Relaxed structures: Zr4AlPb

In Zr4AlPb, one Zr atom in 24 (next to 2 Al, 3 Pb and 6 Zr) was replaced by Sc or Hf. All runs used one cell of 36 atoms, in which the atoms and the lattice relaxed.

Sc substituting for Zr (next to 2 Al, 3 Pb and 6 Zr) in Zr4AlPb (P-6m2), 1 in 24, relaxed in PBEsol (VASP):
{"group": "P-62m", "cell": {"a": 8.627, "c": 11.8}, "sites": [["Al", "2e", 0, 0, 0.2493], ["Al", "4h", "1/3", "2/3", 0.25], ["Pb", "3f", 0, 0.6668, 0], ["Pb", "3g", 0, 0.6706, 0.5], ["Sc", "1b", 0, 0, 0.5], ["Zr", "1a", 0, 0, 0], ["Zr", "2c", "1/3", "2/3", 0], ["Zr", "2d", "1/3", "2/3", 0.5], ["Zr", "6i", 0, 0.3335, 0.1281], ["Zr", "6i", 0, 0.3348, 0.3706], ["Zr", "6i", 0, 0.6664, 0.2494]]}

Hf substituting for Zr (next to 2 Al, 3 Pb and 6 Zr) in Zr4AlPb (P-6m2), 1 in 24, relaxed in PBEsol (VASP):
{"group": "P-62m", "cell": {"a": 8.63, "c": 11.774}, "sites": [["Al", "2e", 0, 0, 0.2506], ["Al", "4h", "1/3", "2/3", 0.2501], ["Hf", "1b", 0, 0, 0.5], ["Pb", "3f", 0, 0.6666, 0], ["Pb", "3g", 0, 0.6673, 0.5], ["Zr", "1a", 0, 0, 0], ["Zr", "2c", "1/3", "2/3", 0], ["Zr", "2d", "1/3", "2/3", 0.5], ["Zr", "6i", 0, 0.3321, 0.3723], ["Zr", "6i", 0, 0.3331, 0.1281], ["Zr", "6i", 0, 0.6664, 0.2499]]}
